Relaxed structures: CdO

Films of CdO with (111) faces were cut to different thicknesses. Each has the bulk's composition, and bare surfaces. The in-plane lattice was held at the bulk's, and all atoms relaxed.

CdO (Pm-3n), relaxed in BLYP (SIESTA):
{"group": "Pm-3n", "cell": {"a": 6.381}, "sites": [["Cd", "6c", 0, 0.5, 0.25], ["O", "6d", 0, 0.25, 0.5]]}

The (111) surface of CdO (Pm-3n), 3.6 Å film, relaxed in HSE06 (VASP):
12
Lattice="8.8311 0 0 -4.4156 7.648 0 0 0 14.7957" pbc="T T F"
O -0.983 1.911 6.494
O 3.252 5.841 6.494
O -2.269 7.544 6.494
Cd 6.853 0.191 6.921
Cd 1.155 1.618 6.921
Cd 5.239 5.839 6.921
Cd -1.155 3.481 7.874
Cd 1.978 4.907 7.874
Cd -0.824 6.908 7.874
O 0.983 3.188 8.302
O -2.147 5.203 8.302
O 1.163 6.906 8.302

The (111) surface of CdO (Pm-3n), 3.6 Å film, relaxed in PBEsol (Quantum ESPRESSO):
12
Lattice="8.7845 0 0 -4.3923 7.6076 0 0 0 14.7957" pbc="T T F"
O -0.926 1.881 6.472
O 3.226 5.865 6.472
O -2.3 7.469 6.472
Cd 6.827 0.255 7.072
Cd 1.2 1.568 7.072
Cd 5.15 5.784 7.072
Cd -1.2 3.504 7.724
Cd 1.958 4.817 7.724
Cd -0.758 6.895 7.724
O 0.926 3.191 8.324
O -2.092 5.21 8.324
O 1.166 6.814 8.324

The (111) surface of CdO (Pm-3n), 3.6 Å film, relaxed in r2SCAN (VASP):
12
Lattice="8.831 0 0 -4.4155 7.6479 0 0 0 14.7957" pbc="T T F"
O -0.96 1.915 6.466
O 3.237 5.859 6.466
O -2.277 7.522 6.466
Cd 6.865 0.22 6.98
Cd 1.174 1.593 6.98
Cd 5.208 5.835 6.98
Cd -1.174 3.506 7.816
Cd 1.966 4.878 7.816
Cd -0.792 6.912 7.816
O 0.96 3.184 8.33
O -2.139 5.225 8.33
O 1.178 6.888 8.33

The (111) surface of CdO (Pm-3n), 3.6 Å film, relaxed in N12 (VASP):
12
Lattice="8.7918 0 0 -4.3959 7.614 0 0 0 14.7957" pbc="T T F"
O -0.973 1.91 6.483
O 3.228 5.817 6.483
O -2.255 7.501 6.483
Cd 6.83 0.199 6.938
Cd 1.153 1.599 6.938
Cd 5.204 5.816 6.938
Cd -1.153 3.477 7.858
Cd 1.962 4.877 7.858
Cd -0.808 6.874 7.858
O 0.973 3.166 8.312
O -2.141 5.189 8.312
O 1.168 6.873 8.312

The (111) surface of CdO (Pm-3n), 3.6 Å film, relaxed in BLYP (SIESTA):
12
Lattice="9.0243 0 0 -4.5121 7.8152 0 0 0 14.7957" pbc="T T F"
O -0.979 1.946 6.444
O 3.317 5.994 6.444
O -2.337 7.69 6.444
Cd 7.014 0.235 7.005
Cd 1.209 1.623 7.005
Cd 5.314 5.957 7.005
Cd -1.209 3.587 7.791
Cd 2.01 4.975 7.791
Cd -0.802 7.069 7.791
O 0.979 3.264 8.352
O -2.175 5.335 8.352
O 1.196 7.031 8.352

The (111) surface of CdO (Pm-3n), 5.4 Å film, relaxed in HSE06 (VASP):
18
Lattice="8.8311 0 0 -4.4156 7.648 0 0 0 16.5914" pbc="T T F"
O -1.039 1.95 6.514
O 3.247 5.773 6.514
O -2.207 7.573 6.514
Cd 6.878 0.111 6.702
Cd 1.073 1.636 6.702
Cd 5.297 5.901 6.702
O 1.129 3.143 8.296
Cd -1.081 3.226 8.296
O -2.258 5.099 8.296
Cd 2.163 5.099 8.296
Cd -1.081 6.972 8.296
O 1.129 7.054 8.296
Cd 5.488 0.913 9.889
Cd 2.462 2.439 9.889
Cd 5.296 4.296 9.889
O 3.377 0.6 10.077
O 6.624 2.624 10.077
O 3.247 4.424 10.077

The (111) surface of CdO (Pm-3n), 5.4 Å film, relaxed in PBEsol (Quantum ESPRESSO):
18
Lattice="8.7845 0 0 -4.3923 7.6076 0 0 0 16.5914" pbc="T T F"
O -1.013 1.983 6.499
O 3.181 5.739 6.499
O -2.169 7.493 6.499
Cd 6.887 0.145 6.749
Cd 1.075 1.571 6.749
Cd 5.215 5.892 6.749
O 1.13 3.115 8.296
Cd -1.067 3.223 8.296
O -2.259 5.072 8.296
Cd 2.135 5.072 8.296
Cd -1.067 6.921 8.296
O 1.13 7.028 8.296
Cd 5.467 0.965 9.843
Cd 2.495 2.39 9.843
Cd 5.215 4.252 9.843
O 3.379 0.553 10.093
O 6.616 2.65 10.093
O 3.181 4.405 10.093

The (111) surface of CdO (Pm-3n), 5.4 Å film, relaxed in r2SCAN (VASP):
18
Lattice="8.831 0 0 -4.4155 7.6479 0 0 0 16.5914" pbc="T T F"
O -1.032 1.977 6.495
O 3.22 5.765 6.495
O -2.187 7.554 6.495
Cd 6.899 0.129 6.718
Cd 1.077 1.609 6.718
Cd 5.27 5.91 6.718
O 1.133 3.136 8.296
Cd -1.077 3.234 8.296
O -2.266 5.099 8.296
Cd 2.154 5.099 8.296
Cd -1.077 6.964 8.296
O 1.133 7.061 8.296
Cd 5.493 0.941 9.874
Cd 2.484 2.421 9.874
Cd 5.27 4.287 9.874
O 3.383 0.573 10.096
O 6.644 2.644 10.096
O 3.22 4.432 10.096

The (111) surface of CdO (Pm-3n), 5.4 Å film, relaxed in N12 (VASP):
18
Lattice="8.7918 0 0 -4.3959 7.614 0 0 0 16.5914" pbc="T T F"
O -1.031 1.957 6.513
O 3.217 5.742 6.513
O -2.186 7.529 6.513
Cd 6.857 0.119 6.714
Cd 1.07 1.617 6.714
Cd 5.261 5.879 6.714
O 1.125 3.127 8.296
Cd -1.074 3.216 8.296
O -2.251 5.076 8.296
Cd 2.147 5.076 8.296
Cd -1.074 6.936 8.296
O 1.125 7.025 8.296
Cd 5.466 0.921 9.877
Cd 2.461 2.419 9.877
Cd 5.261 4.273 9.877
O 3.365 0.581 10.078
O 6.606 2.623 10.078
O 3.217 4.41 10.078

The (111) surface of CdO (Pm-3n), 5.4 Å film, relaxed in BLYP (SIESTA):
18
Lattice="9.0243 0 0 -4.5121 7.8152 0 0 0 16.5914" pbc="T T F"
O -1.044 2.021 6.448
O 3.284 5.9 6.448
O -2.24 7.709 6.448
Cd 7.058 0.141 6.698
Cd 1.106 1.632 6.698
Cd 5.373 6.042 6.698
O 1.157 3.206 8.296
Cd -1.108 3.291 8.296
O -2.314 5.21 8.296
Cd 2.216 5.21 8.296
Cd -1.108 7.129 8.296
O 1.157 7.215 8.296
Cd 5.618 0.973 9.894
Cd 2.546 2.464 9.894
Cd 5.373 4.379 9.894
O 3.468 0.584 10.143
O 6.785 2.711 10.143
O 3.284 4.52 10.143

The (111) surface of CdO (Pm-3n), 7.2 Å film, relaxed in HSE06 (VASP):
24
Lattice="8.8311 0 0 -4.4156 7.648 0 0 0 18.3871" pbc="T T F"
O -1.016 1.939 6.494
O 3.244 5.799 6.494
O -2.229 7.558 6.494
Cd 6.862 0.135 6.77
Cd 1.102 1.638 6.77
Cd 5.283 5.875 6.77
Cd -1.14 3.255 8.2
Cd 2.166 5.033 8.2
Cd -1.027 7.007 8.2
O 1.096 3.15 8.332
O -2.235 5.123 8.332
O 1.139 7.022 8.332
O 3.276 0.626 10.055
O 6.651 2.525 10.055
O 3.319 4.498 10.055
Cd 5.442 0.641 10.187
Cd 2.249 2.615 10.187
Cd 5.555 4.393 10.187
Cd -0.868 1.773 11.618
Cd 3.314 6.01 11.618
Cd -2.446 7.513 11.618
O 6.645 0.09 11.893
O 1.171 1.849 11.893
O 5.431 5.709 11.893

The (111) surface of CdO (Pm-3n), 7.2 Å film, relaxed in PBEsol (Quantum ESPRESSO):
24
Lattice="8.7845 0 0 -4.3923 7.6076 0 0 0 18.3871" pbc="T T F"
O -0.969 1.96 6.478
O 3.179 5.789 6.478
O -2.21 7.466 6.478
Cd 6.865 0.188 6.87
Cd 1.123 1.568 6.87
Cd 5.189 5.851 6.87
Cd -1.144 3.268 8.169
Cd 2.134 4.983 8.169
Cd -0.99 6.964 8.169
O 1.077 3.119 8.371
O -2.229 5.115 8.371
O 1.152 6.981 8.371
O 3.24 0.627 10.016
O 6.622 2.492 10.016
O 3.315 4.488 10.016
Cd 5.382 0.644 10.218
Cd 2.258 2.625 10.218
Cd 5.536 4.339 10.218
Cd -0.797 1.756 11.517
Cd 3.27 6.039 11.517
Cd -2.473 7.42 11.517
O 6.603 0.141 11.909
O 1.213 1.819 11.909
O 5.361 5.647 11.909

The (111) surface of CdO (Pm-3n), 7.2 Å film, relaxed in r2SCAN (VASP):
24
Lattice="8.831 0 0 -4.4155 7.6479 0 0 0 18.3871" pbc="T T F"
O -0.996 1.961 6.471
O 3.215 5.805 6.471
O -2.219 7.53 6.471
Cd 6.882 0.164 6.812
Cd 1.116 1.606 6.812
Cd 5.248 5.878 6.812
Cd -1.143 3.272 8.183
Cd 2.154 5.022 8.183
Cd -1.011 7.002 8.183
O 1.088 3.14 8.354
O -2.24 5.136 8.354
O 1.152 7.02 8.354
O 3.263 0.628 10.033
O 6.656 2.512 10.033
O 3.328 4.508 10.033
Cd 5.426 0.646 10.204
Cd 2.262 2.626 10.204
Cd 5.559 4.376 10.204
Cd -0.833 1.77 11.575
Cd 3.299 6.042 11.575
Cd -2.467 7.484 11.575
O 6.635 0.118 11.916
O 1.2 1.843 11.916
O 5.411 5.687 11.916

The (111) surface of CdO (Pm-3n), 7.2 Å film, relaxed in N12 (VASP):
24
Lattice="8.7918 0 0 -4.3959 7.614 0 0 0 18.3871" pbc="T T F"
O -1.006 1.943 6.493
O 3.216 5.771 6.493
O -2.21 7.514 6.493
Cd 6.838 0.143 6.783
Cd 1.101 1.621 6.783
Cd 5.249 5.85 6.783
Cd -1.128 3.24 8.206
Cd 2.154 5.017 8.206
Cd -1.026 6.971 8.206
O 1.097 3.136 8.334
O -2.229 5.096 8.334
O 1.131 6.996 8.334
O 3.264 0.618 10.053
O 6.625 2.518 10.053
O 3.299 4.478 10.053
Cd 5.422 0.643 10.181
Cd 2.242 2.597 10.181
Cd 5.524 4.374 10.181
Cd -0.853 1.764 11.604
Cd 3.295 5.993 11.604
Cd -2.442 7.471 11.604
O 6.606 0.1 11.894
O 1.179 1.843 11.894
O 5.402 5.671 11.894

The (111) surface of CdO (Pm-3n), 7.2 Å film, relaxed in BLYP (SIESTA):
24
Lattice="9.0243 0 0 -4.5121 7.8152 0 0 0 18.3871" pbc="T T F"
O -1.008 2.004 6.405
O 3.281 5.94 6.405
O -2.272 7.687 6.405
Cd 7.041 0.178 6.779
Cd 1.146 1.629 6.779
Cd 5.35 6.008 6.779
Cd -1.175 3.343 8.145
Cd 2.204 5.126 8.145
Cd -1.029 7.161 8.145
O 1.115 3.21 8.337
O -2.289 5.244 8.337
O 1.174 7.176 8.337
O 3.338 0.64 10.051
O 6.801 2.571 10.051
O 3.397 4.605 10.051
Cd 5.541 0.654 10.242
Cd 2.308 2.689 10.242
Cd 5.687 4.472 10.242
Cd -0.838 1.807 11.608
Cd 3.366 6.186 11.608
Cd -2.528 7.637 11.608
O 6.785 0.129 11.982
O 1.231 1.875 11.982
O 5.521 5.811 11.982
